Relaxed structures: Hg4Zn4S3Te5

In Hg4Zn4S3Te5, every Hg atom was replaced by Cd or Pb. Each began in the structure of Hg4Zn4S3Te5, and the atoms and the lattice relaxed within its symmetry.

Pb4Zn4S3Te5 (P3m1), held on the lattice of Hg4Zn4S3Te5, relaxed in PBEsol (VASP):
{"group": "P3m1", "cell": {"a": 4.258, "c": 28.257}, "sites": [["Pb", "1b", "1/3", "2/3", 0.0447], ["Pb", "1b", "1/3", "2/3", 0.2521], ["Pb", "1b", "1/3", "2/3", 0.7229], ["Pb", "1c", "2/3", "1/3", 0.8842], ["S", "1b", "1/3", "2/3", 0.1423], ["S", "1b", "1/3", "2/3", 0.5752], ["S", "1c", "2/3", "1/3", 0.2223], ["Te", "1b", "1/3", "2/3", 0.3587], ["Te", "1b", "1/3", "2/3", 0.8287], ["Te", "1c", "2/3", "1/3", 0.47], ["Te", "1c", "2/3", "1/3", 0.6678], ["Te", "1c", "2/3", "1/3", 0.9881], ["Zn", "1b", "1/3", "2/3", 0.4952], ["Zn", "1c", "2/3", "1/3", 0.1428], ["Zn", "1c", "2/3", "1/3", 0.3794], ["Zn", "1c", "2/3", "1/3", 0.5758]]}
